Relaxed structures: VIr3

Films of VIr3 with (311) faces were cut to different thicknesses. Each has the bulk's composition, and bare surfaces. The in-plane lattice was held at the bulk's, and all atoms relaxed.

The (311) surface of VIr3 (Pm-3m), 3.4 Å film, relaxed in r2SCAN:
12
Lattice="5.3874 0 0 -2.6937 8.934 0 0 0 15.2879" pbc="T T F"
Ir 1.307 2.137 6.58
Ir 4.08 2.137 6.58
Ir 2.694 6.517 6.652
V 0 6.584 6.776
Ir 0 4.061 7.644
V 2.694 4.061 7.644
Ir -1.347 8.528 7.644
Ir 1.347 8.528 7.644
V 0 1.538 8.512
Ir 2.694 1.605 8.636
Ir -1.307 5.985 8.708
Ir 1.307 5.985 8.708

The (311) surface of VIr3 (Pm-3m), 3.4 Å film, relaxed in PBEsol:
12
Lattice="5.3657 0 0 -2.6829 8.898 0 0 0 15.2879" pbc="T T F"
Ir 1.303 2.116 6.584
Ir 4.063 2.116 6.584
Ir 2.683 6.486 6.649
V 0 6.546 6.766
Ir 0 4.045 7.644
V 2.683 4.045 7.644
Ir -1.341 8.494 7.644
Ir 1.341 8.494 7.644
V 0 1.543 8.522
Ir 2.683 1.603 8.639
Ir -1.303 5.973 8.704
Ir 1.303 5.973 8.704

The (311) surface of VIr3 (Pm-3m), 4.6 Å film, relaxed in r2SCAN:
16
Lattice="5.3874 0 0 -2.6937 8.934 0 0 0 16.4319" pbc="T T F"
Ir 1.34 2.373 6.514
Ir 4.047 2.373 6.514
Ir -1.34 8.758 7.086
Ir 1.34 8.758 7.086
Ir 2.694 6.548 7.235
V 0 6.61 7.259
Ir 0 4.127 7.796
V 2.694 4.069 7.846
V 0 1.616 8.586
Ir 2.694 1.559 8.636
V 0 8.01 9.173
Ir 2.694 8.071 9.197
Ir -1.34 5.862 9.346
Ir 1.34 5.862 9.346
Ir 1.354 3.312 9.918
Ir 4.034 3.312 9.918

The (311) surface of VIr3 (Pm-3m), 4.6 Å film, relaxed in PBEsol (doubtful: this method may have relaxed the cell to another structure than the given one):
16
Lattice="5.3657 0 0 -2.6829 8.898 0 0 0 16.4319" pbc="T T F"
Ir 1.303 2.063 6.693
Ir 4.063 2.063 6.693
Ir 2.683 6.23 6.842
V 0 6.459 6.873
Ir -1.306 8.464 7.405
Ir 1.306 8.464 7.405
V 2.683 3.929 7.543
Ir 0 4.139 7.596
Ir 2.683 1.524 8.835
V 0 1.734 8.889
Ir -1.306 6.097 9.027
Ir 1.306 6.097 9.027
V 0 8.101 9.559
Ir 2.683 8.33 9.59
Ir 1.38 3.6 9.739
Ir 3.986 3.6 9.739

The (311) surface of VIr3 (Pm-3m), 5.7 Å film, relaxed in r2SCAN:
20
Lattice="5.3874 0 0 -2.6937 8.934 0 0 0 17.5759" pbc="T T F"
Ir 2.694 6.497 6.607
Ir 1.346 2.127 6.659
Ir 4.041 2.127 6.659
V 0 6.536 6.67
Ir 0 4.194 7.414
V 2.694 4.023 7.722
Ir -1.338 8.515 7.665
Ir 1.338 8.515 7.665
V 0 1.624 8.788
Ir 2.694 1.624 8.788
Ir -1.347 6.091 8.788
Ir 1.347 6.091 8.788
Ir 1.356 3.667 9.911
Ir 4.031 3.667 9.911
V 0 8.16 9.854
Ir 2.694 7.989 10.162
Ir 1.346 1.122 10.917
Ir 4.041 1.122 10.917
V 2.694 5.647 10.906
Ir 0 5.686 10.969

The (311) surface of VIr3 (Pm-3m), 5.7 Å film, relaxed in PBEsol:
20
Lattice="5.3657 0 0 -2.6829 8.898 0 0 0 17.5759" pbc="T T F"
Ir 2.683 6.458 6.615
Ir 1.339 2.103 6.663
Ir 4.027 2.103 6.663
V 0 6.515 6.679
Ir 0 4.152 7.453
V 2.683 4.011 7.714
Ir -1.33 8.482 7.664
Ir 1.33 8.482 7.664
V 0 1.618 8.788
Ir 2.683 1.618 8.788
Ir -1.341 6.067 8.788
Ir 1.341 6.067 8.788
Ir 1.353 3.651 9.911
Ir 4.013 3.651 9.911
V 0 8.123 9.862
Ir 2.683 7.981 10.123
Ir 1.339 1.133 10.912
Ir 4.027 1.133 10.912
V 2.683 5.619 10.897
Ir 0 5.675 10.961

The (311) surface of VIr3 (Pm-3m), 6.9 Å film, relaxed in r2SCAN:
24
Lattice="5.3874 0 0 -2.6937 8.934 0 0 0 18.7199" pbc="T T F"
Ir 2.694 6.445 6.627
Ir 1.351 2.138 6.672
Ir 4.037 2.138 6.672
V 0 6.475 6.762
V 2.694 4.11 7.467
Ir 0 4.108 7.576
Ir -1.325 8.501 7.634
Ir 1.325 8.501 7.634
V 0 1.578 8.828
Ir 2.694 1.556 8.787
Ir -1.353 6.085 8.83
Ir 1.353 6.085 8.83
Ir 1.353 3.662 9.89
Ir 4.034 3.662 9.89
V 0 8.168 9.892
Ir 2.694 8.191 9.933
Ir 1.325 1.245 11.086
Ir 4.063 1.245 11.086
Ir 0 5.638 11.144
V 2.694 5.636 11.252
V 0 3.271 11.958
Ir -1.351 7.609 12.048
Ir 1.351 7.609 12.048
Ir 2.694 3.301 12.093

The (311) surface of VIr3 (Pm-3m), 6.9 Å film, relaxed in PBEsol:
24
Lattice="5.3657 0 0 -2.6829 8.898 0 0 0 18.7199" pbc="T T F"
Ir 2.683 6.424 6.637
Ir 1.346 2.12 6.68
Ir 4.02 2.12 6.68
V 0 6.465 6.758
V 2.683 4.08 7.503
Ir 0 4.092 7.582
Ir -1.321 8.47 7.64
Ir 1.321 8.47 7.64
V 0 1.583 8.821
Ir 2.683 1.551 8.795
Ir -1.347 6.059 8.833
Ir 1.347 6.059 8.833
Ir 1.347 3.648 9.887
Ir 4.019 3.648 9.887
V 0 8.124 9.898
Ir 2.683 8.156 9.925
Ir 1.321 1.237 11.08
Ir 4.044 1.237 11.08
Ir 0 5.615 11.138
V 2.683 5.627 11.217
V 0 3.242 11.962
Ir -1.346 7.587 12.04
Ir 1.346 7.587 12.04
Ir 2.683 3.283 12.083
